Relaxed structures: Ga4PSb3

In Ga4PSb3, every P atom was replaced by N or As. Each began in the structure of Ga4PSb3, and the atoms and the lattice relaxed within its symmetry.

Ga4AsSb3 (P-43m), held on the lattice of Ga4PSb3, relaxed in PBEsol:
{"group": "P-43m", "cell": {"a": 5.942}, "sites": [["As", "1a", 0, 0, 0], ["Ga", "4e", 0.2408, 0.2408, 0.7592], ["Sb", "3c", 0, 0.5, 0.5]]}
